Relaxed structures: Pb2CdS2Se

In Pb2CdS2Se, every Cd atom was replaced by Mg or Sn. Each began in the structure of Pb2CdS2Se, and the atoms and the lattice relaxed within its symmetry.

Pb2CdS2Se (P-3m1), relaxed in PBEsol (VASP):
{"group": "P-3m1", "cell": {"a": 4.104, "c": 10.044}, "sites": [["Cd", "1b", 0, 0, 0.5], ["Pb", "2d", "1/3", "2/3", 0.8151], ["S", "2d", "1/3", "2/3", 0.3593], ["Se", "1a", 0, 0, 0]]}

Pb2CdS2Se (P-3m1), relaxed in rev-vdW-DF2 (CP2K):
{"group": "P-3m1", "cell": {"a": 4.182, "c": 10.25}, "sites": [["Cd", "1b", 0, 0, 0.5], ["Pb", "2d", "1/3", "2/3", 0.8145], ["S", "2d", "1/3", "2/3", 0.3605], ["Se", "1a", 0, 0, 0]]}

Pb2MgS2Se (P-3m1), relaxed in LDA (ABINIT):
{"group": "P-3m1", "cell": {"a": 4.0, "c": 10.012}, "sites": [["Mg", "1b", 0, 0, 0.5], ["Pb", "2d", "1/3", "2/3", 0.8131], ["S", "2d", "1/3", "2/3", 0.3668], ["Se", "1a", 0, 0, 0]]}

Pb2SnS2Se (P-3m1), relaxed in LDA (ABINIT):
{"group": "P-3m1", "cell": {"a": 4.142, "c": 10.15}, "sites": [["Pb", "2d", "1/3", "2/3", 0.8216], ["S", "2d", "1/3", "2/3", 0.3448], ["Se", "1a", 0, 0, 0], ["Sn", "1b", 0, 0, 0.5]]}

Pb2SnS2Se (P-3m1), relaxed in rev-vdW-DF2 (CP2K):
{"group": "P-3m1", "cell": {"a": 4.28, "c": 10.481}, "sites": [["Pb", "2d", "1/3", "2/3", 0.8221], ["S", "2d", "1/3", "2/3", 0.343], ["Se", "1a", 0, 0, 0], ["Sn", "1b", 0, 0, 0.5]]}

Pb2MgS2Se (P-3m1), held on the lattice of Pb2CdS2Se, relaxed in PBEsol (VASP):
{"group": "P-3m1", "cell": {"a": 4.104, "c": 10.044}, "sites": [["Mg", "1b", 0, 0, 0.5], ["Pb", "2d", "1/3", "2/3", 0.8133], ["S", "2d", "1/3", "2/3", 0.3661], ["Se", "1a", 0, 0, 0]]}

Pb2MgS2Se (P-3m1), held on the lattice of Pb2CdS2Se, relaxed in LDA (ABINIT):
{"group": "P-3m1", "cell": {"a": 4.061, "c": 9.943}, "sites": [["Mg", "1b", 0, 0, 0.5], ["Pb", "2d", "1/3", "2/3", 0.8133], ["S", "2d", "1/3", "2/3", 0.3663], ["Se", "1a", 0, 0, 0]]}
